Crystal record: MgNi4PbSi2 (P-6m2)

This crystal was derived from CaNi4PbSi2 (P-6m2; itself made from CaNi2Si by substitution) by replacing Ca by Mg.

Structure relaxed by PBEsol in the program Quantum ESPRESSO. Relaxed separately: the machine-learned potential SevenNet-0.

Computing times, on virtual CPUs of a shared server
Method | k-points | One run
PBEsol (Quantum ESPRESSO) | 10×10×4 | 2.3 min on 4 CPUs
SevenNet-0 | n/a | under 1 s on 1 CPU
One run is the wall time to compute the 8-atom cell from scratch, at fixed geometry with those k-points, plus any analysis of its bands, orbitals and charges, which differs between methods.

The density of states is a broadened average over interpolated bands, and can be 20% or more from the value at the Fermi level itself. The properties listed below are for a state with no moment on Ni.

The crystal is hexagonal, P-6m2 (No. 187), with a = 3.891 Å, c = 8.296 Å. Its sites are Si 2g (0, 0, 0.212); Mg 1c (1/3, 2/3, 0); Ni 2i (2/3, 1/3, 0.166), 2h (1/3, 2/3, 0.320); Pb 1f (2/3, 1/3, 1/2).

Property | PBEsol | SevenNet-0
Formation energy (eV/atom) | −0.352 | −0.330
Volume per atom (Å³) | 13.59 | 14.65
Bulk modulus (GPa) | n/a | 83
Density of states at E_F (states/eV per atom) | 0.30 | n/a

It has no band gap in PBEsol.

At 0 K, SevenNet-0 finds no imaginary vibration in a supercell of 32 atoms.